Relaxed structures: Zr6RuSn2

One point defect at a time was put into Zr6RuSn2: Sn vacancy; Zr-on-Sn antisite; H interstitial. The perfect cell has 27 atoms. Its lattice was held, and the atoms relaxed.

Zr6RuSn2 (P-62m), relaxed in r2SCAN (VASP):
{"group": "P-62m", "cell": {"a": 8.058, "c": 3.503}, "sites": [["Ru", "1a", 0, 0, 0], ["Sn", "2d", "1/3", "2/3", 0.5], ["Zr", "3f", 0, 0.3982, 0], ["Zr", "3g", 0, 0.751, 0.5]]}

Zr6RuSn2 (P-62m), relaxed in PBEsol (Quantum ESPRESSO):
{"group": "P-62m", "cell": {"a": 7.962, "c": 3.466}, "sites": [["Ru", "1a", 0, 0, 0], ["Sn", "2d", "1/3", "2/3", 0.5], ["Zr", "3f", 0, 0.3979, 0], ["Zr", "3g", 0, 0.7496, 0.5]]}

A neutral Sn vacancy in Zr6RuSn2 (P-62m), 27-atom cell, relaxed in r2SCAN (VASP):
{"group": "P-6", "cell": {"a": 8.058, "c": 10.51}, "sites": [["Ru", "1b", 0, 0, 0.5], ["Ru", "2g", 0, 0, 0.1681], ["Sn", "1e", "2/3", "1/3", 0], ["Sn", "2h", "1/3", "2/3", 0.3367], ["Sn", "2i", "2/3", "1/3", 0.32], ["Zr", "3j", 0.2499, 0.2408, 0], ["Zr", "3k", 0.4047, 0.0114, 0.5], ["Zr", "6l", 0.0002, 0.7506, 0.3311], ["Zr", "6l", 0.0211, 0.4132, 0.1577]]}

A neutral Sn vacancy in Zr6RuSn2 (P-62m), 27-atom cell, relaxed in PBEsol (Quantum ESPRESSO):
{"group": "P-6", "cell": {"a": 7.962, "c": 10.399}, "sites": [["Ru", "1b", 0, 0, 0.5], ["Ru", "2g", 0, 0, 0.1663], ["Sn", "1e", "2/3", "1/3", 0], ["Sn", "2h", "1/3", "2/3", 0.3374], ["Sn", "2i", "2/3", "1/3", 0.3198], ["Zr", "3j", 0.2523, 0.2452, 0], ["Zr", "3k", 0.4052, 0.0121, 0.5], ["Zr", "6l", 0.0002, 0.7497, 0.3308], ["Zr", "6l", 0.0206, 0.4122, 0.1577]]}

A neutral Zr-on-Sn antisite in Zr6RuSn2 (P-62m), 27-atom cell, relaxed in r2SCAN (VASP):
{"group": "P-6", "cell": {"a": 8.058, "c": 10.51}, "sites": [["Ru", "1b", 0, 0, 0.5], ["Ru", "2g", 0, 0, 0.1681], ["Sn", "1e", "2/3", "1/3", 0], ["Sn", "2h", "1/3", "2/3", 0.3197], ["Sn", "2i", "2/3", "1/3", 0.3434], ["Zr", "1c", "1/3", "2/3", 0], ["Zr", "3j", 0.001, 0.75, 0], ["Zr", "3k", 0.0142, 0.4062, 0.5], ["Zr", "6l", 0.0004, 0.7504, 0.3336], ["Zr", "6l", 0.4013, 0.0126, 0.168]]}

A neutral Zr-on-Sn antisite in Zr6RuSn2 (P-62m), 27-atom cell, relaxed in PBEsol (Quantum ESPRESSO):
{"group": "P-6", "cell": {"a": 7.962, "c": 10.399}, "sites": [["Ru", "1b", 0, 0, 0.5], ["Ru", "2g", 0, 0, 0.1682], ["Sn", "1e", "2/3", "1/3", 0], ["Sn", "2h", "1/3", "2/3", 0.3198], ["Sn", "2i", "2/3", "1/3", 0.3423], ["Zr", "1c", "1/3", "2/3", 0], ["Zr", "3j", 0.0011, 0.7489, 0], ["Zr", "3k", 0.0141, 0.4063, 0.5], ["Zr", "6l", 0.2511, 0.251, 0.3342], ["Zr", "6l", 0.3995, 0.0116, 0.1677]]}

A neutral H interstitial in Zr6RuSn2 (P-62m), 27-atom cell, relaxed in r2SCAN (VASP):
{"group": "Amm2", "cell": {"a": 10.51, "b": 13.957, "c": 8.058}, "sites": [["H", "2a", 0, 0, 0.2744], ["Ru", "2b", 0.5, 0, 0.0054], ["Ru", "4c", 0.1695, 0, 0.0004], ["Sn", "4d", 0, 0.1677, 0.5065], ["Sn", "8f", 0.3337, 0.1663, 0.5054], ["Zr", "2a", 0, 0, 0.7553], ["Zr", "2b", 0.5, 0, 0.4018], ["Zr", "4c", 0.1668, 0, 0.4034], ["Zr", "4c", 0.3344, 0, 0.7566], ["Zr", "4d", 0, 0.1249, 0.127], ["Zr", "4e", 0.5, 0.1999, 0.8059], ["Zr", "8f", 0.1669, 0.2, 0.8056], ["Zr", "8f", 0.333, 0.1248, 0.1294]]}

A neutral H interstitial in Zr6RuSn2 (P-62m), 27-atom cell, relaxed in PBEsol (Quantum ESPRESSO):
{"group": "Amm2", "cell": {"a": 10.399, "b": 13.79, "c": 7.962}, "sites": [["H", "2a", 0, 0, 0.7262], ["Ru", "2b", 0.5, 0, 0.9948], ["Ru", "4c", 0.1698, 0, 0.9992], ["Sn", "4d", 0, 0.1673, 0.494], ["Sn", "8f", 0.3337, 0.1664, 0.4946], ["Zr", "2a", 0, 0, 0.2454], ["Zr", "2b", 0.5, 0, 0.5979], ["Zr", "4c", 0.1674, 0, 0.597], ["Zr", "4c", 0.3346, 0, 0.2449], ["Zr", "4d", 0, 0.1257, 0.8725], ["Zr", "4e", 0.5, 0.1998, 0.194], ["Zr", "8f", 0.1668, 0.1998, 0.1943], ["Zr", "8f", 0.3331, 0.1256, 0.8698]]}
